Computed properties of GeSi3C3 (R3m)

The starting structure is that of C (Fd-3m), with 3/7 of the C replaced by Si and 1/7 of the C replaced by Ge in one ordered arrangement.

VASP relaxed the cell in r2SCAN, with PBE PAW potentials (C, Si, Ge_d), a 520 eV cutoff, Gaussian smearing of 0.1 eV. A copy was also relaxed with PBEsol (VASP) and the machine-learned potential SevenNet-0.

Computing times, on virtual CPUs of a shared Intel Xeon server
Method | k-points | One run
r2SCAN (VASP) | 12×12×12 | 3 min on 16 CPUs
PBEsol (VASP) | 12×12×12 | 2.8 min on 12 CPUs
MS-B86bl (VASP) | 12×12×12 | 4.3 min on 12 CPUs
SevenNet-0 | n/a | under 1 s on 1 CPU
One run is the wall time to compute the 14-atom cell from scratch, at fixed geometry with those k-points, plus any analysis of its bands, orbitals and charges, which differs between methods.

A machine-learned potential finds that this structure, once disturbed, distorts and gains at least 70 meV per atom. The formation energy's elemental references include diamond-cubic C. The density of states is a broadened average over interpolated bands, and can be 20% or more from the value at the Fermi level itself.

Property | Method and value
Formation energy (eV/atom) | r2SCAN gives 0.509, PBEsol gives 0.454, SevenNet-0 gives 0.497
Volume per atom (Å³) | r2SCAN gives 12.24, PBEsol gives 12.01, SevenNet-0 gives 11.63
Density of states within 0.4 eV of E_F (states/eV per atom) | r2SCAN gives 0.16, PBEsol gives 0.20

It has no band gap in r2SCAN.

At 0 K, SevenNet-0 finds it unstable against strain. In r2SCAN it is unstable against its elements.

The crystal is trigonal (R3m). Its primitive cell in fractional coordinates:
a, b, c = 3.024, 3.024, 21.7 Å; α, β, γ = 94°, 90°, 60°
C 0.9824 0.0351 0.0527
C 0.3079 0.3843 0.0764
C 0.6022 0.7955 0.1933
C 0.5772 0.8456 0.2683
C 0.1844 0.6313 0.4469
C 0.1602 0.6795 0.5193
Si 0.2789 0.4423 0.1634
Si 0.9003 0.1994 0.2991
Si 0.483 0.034 0.5511
Si 0.4466 0.1069 0.6603
Si 0.7037 0.5927 0.889
Si 0.0121 0.9759 0.9638
Ge 0.8632 0.2736 0.4104
Ge 0.748 0.5039 0.7559